HfZr3Ni4Ge4 (Pm)

This crystal was built from HfNiGe (Pnma) by replacing 75% of the Hf by Zr in an ordered pattern.

VASP relaxed the cell in r2SCAN, with PBE PAW potentials (Ni, Ge_d, Zr_sv, Hf_pv), a 500 eV cutoff, Gaussian smearing of 0.1 eV. A copy was also relaxed with PBEsol (VASP) and the machine-learned potential PET-OMat-S.

Computing times, on virtual CPUs of a shared Intel Xeon server
Method | k-points | One run
r2SCAN (VASP) | 5×8×4 | 5 min on 16 CPUs
PBEsol (VASP) | 5×8×4 | 3.2 min on 8 CPUs
PET-OMat-S | n/a | under 1 s on 1 CPU
One run is the wall time to compute the 12-atom cell from scratch, at fixed geometry with those k-points, plus any analysis of its bands, orbitals and charges, which differs between methods.

The properties listed below are for a state with no moment on Ni. The density of states is a broadened average over interpolated bands, and can be 20% or more from the value at the Fermi level itself.

Formation energy (eV/atom): r2SCAN gives −0.821, PBEsol gives −0.851, PET-OMat-S gives −0.773
Volume per atom (Å³): r2SCAN gives 15.42, PBEsol gives 15.15, PET-OMat-S gives 15.63
Bulk modulus (GPa): PET-OMat-S gives 149
Density of states within 0.4 eV of E_F (states/eV per atom): r2SCAN gives 0.41, PBEsol gives 0.46

It has no band gap in r2SCAN, and the states at the Fermi level are mainly Ni d and Zr d.

At 0 K, PET-OMat-S finds no imaginary vibration at the zone centre.

The crystal is monoclinic (Pm). Its primitive cell in fractional coordinates:
a, b, c = 6.539, 3.871, 7.311 Å; α, β, γ = 90°, 90.1°, 90°
Ni 0.6387 0.25 0.0645
Ni 0.3617 0.75 0.9395
Ni 0.8588 0.75 0.562
Ni 0.1415 0.25 0.4364
Ge 0.7653 0.25 0.3863
Ge 0.2328 0.75 0.6116
Ge 0.7327 0.75 0.8869
Ge 0.2678 0.25 0.1139
Zr 0.5168 0.25 0.6905
Zr 0.9833 0.75 0.1918
Zr 0.0172 0.25 0.8084
Hf 0.4833 0.75 0.3083